Crystal record: WSiC2 (I-42d)

The starting structure is that of SiC (F-43m), with 1/2 of the Si replaced by W in one ordered arrangement.

Method
The DFT code relaxed the cell in PBEsol, with the DFT code's soft PAW datasets, plane waves to 420 eV, Gaussian smearing of 0.1 eV. A copy was also relaxed with the machine-learned potential MACE-MPA-0.

Computing times, on virtual CPUs of a shared Intel Xeon (Granite Rapids) server
Method | k-points | One run
PBEsol | 11×11×11 | 84 s on 1 CPU
r2SCAN | 11×11×11 | 3.4 min on 1 CPU
MACE-MPA-0 | n/a | under 1 s on 1 CPU
One run is the wall time to compute the 8-atom cell from scratch, at fixed geometry with those k-points, plus any analysis of its bands, orbitals and charges, which differs between methods.

A machine-learned potential finds that this structure, once disturbed, distorts and gains at least 11 meV per atom. The density of states is a broadened average over interpolated bands, and can be 20% or more from the value at the Fermi level itself. The formation energy's elemental references include diamond-cubic C.

Structure
data_WSiC2
_symmetry_space_group_name_H-M 'I-42d'
_symmetry_Int_Tables_number 122
_cell_length_a 4.624
_cell_length_b 4.624
_cell_length_c 8.665
_cell_angle_alpha 90
_cell_angle_beta 90
_cell_angle_gamma 90
loop_
_atom_site_label
_atom_site_fract_x
_atom_site_fract_y
_atom_site_fract_z
C1 0.25 0.2769 0.375
Si1 0 0 0
W1 0 0 0.5

Stability
At 0 K, PBEsol finds it unstable, with imaginary vibration at the zone centre (down to 56i cm⁻¹). In PBEsol it is unstable against its elements.

Properties
Property | PBEsol | MACE-MPA-0
Formation energy (eV/atom) | 0.443 | 0.273
Volume per atom (Å³) | 11.58 | 11.68
Bulk modulus (GPa) | n/a | 193
Density of states at E_F (states/eV per atom) | 0.63 | n/a
Highest phonon at Γ (cm⁻¹) | 710 | 565

It has no band gap in PBEsol, and the states at the Fermi level are mainly W d.